Sc3AlO6 (R32)

This crystal was built from In3AlO6 (R3; itself made from In2O3 by substitution) by rearranging the Al and In atoms into a pattern of space group R3, then replacing In by Sc.

How was it computed?
VASP relaxed the cell in PBEsol, with PBE PAW potentials (O, Al, Sc_sv), a 520 eV cutoff, Gaussian smearing of 0.02 eV. A copy was also relaxed with the machine-learned potential SevenNet-l3i5.

Computing times, on virtual CPUs of a shared server
Method | k-points | One run
PBEsol (VASP) | 4×4×4 | 4.7 min on 1 CPU
SevenNet-l3i5 | n/a | 1.5 s on 1 CPU
One run is the wall time to compute the 20-atom cell from scratch, at fixed geometry with those k-points, plus any analysis of its bands, orbitals and charges, which differs between methods.

Where are the atoms?
The crystal is trigonal (R32). Its primitive cell in extended XYZ format, in Å:
20
Lattice="4.4949 0 -2.5951 -4.4949 0 -2.5951 -1.4983 9.2506 2.5951" pbc="T T T"
O 0 3.455 -1.536
O -2.997 8.081 -1.46
O 3.165 3.455 -1.827
O 0.234 8.081 -1.865
O -3.165 3.455 -1.827
O -1.732 8.081 0.73
O 1.627 1.09 -0.977
O -1.627 5.821 -0.977
O 0.032 1.09 -3.293
O 1.659 5.821 -0.921
O -1.659 1.09 -0.921
O -4.527 5.821 -0.698
Al -2.997 6.708 0
Al -1.498 0.202 -2.595
Sc 0 1.915 0
Sc 0 4.996 0
Sc -1.498 4.297 -2.595
Sc 0 8.915 0
Sc -1.498 7.247 -2.595
Sc 1.498 2.613 -2.595

Sc has 6 O at 2.02 to 2.23 Å; Al has 6 O at 1.90 to 2.00 Å.

What does the calculation predict?
Method | Band gap (eV) | Formation energy (eV/atom) | Volume per atom (Å³) | Bulk modulus (GPa)
PBEsol | 4.18 | −3.469 | 10.79 | n/a
SevenNet-l3i5 | n/a | −3.352 | 11.12 | 181

In PBEsol the gap is indirect; the valence edge is mainly O p; the conduction edge is mainly Sc d.

What is known of its stability?
At 0 K, SevenNet-l3i5 finds no imaginary vibration in a supercell of 80 atoms.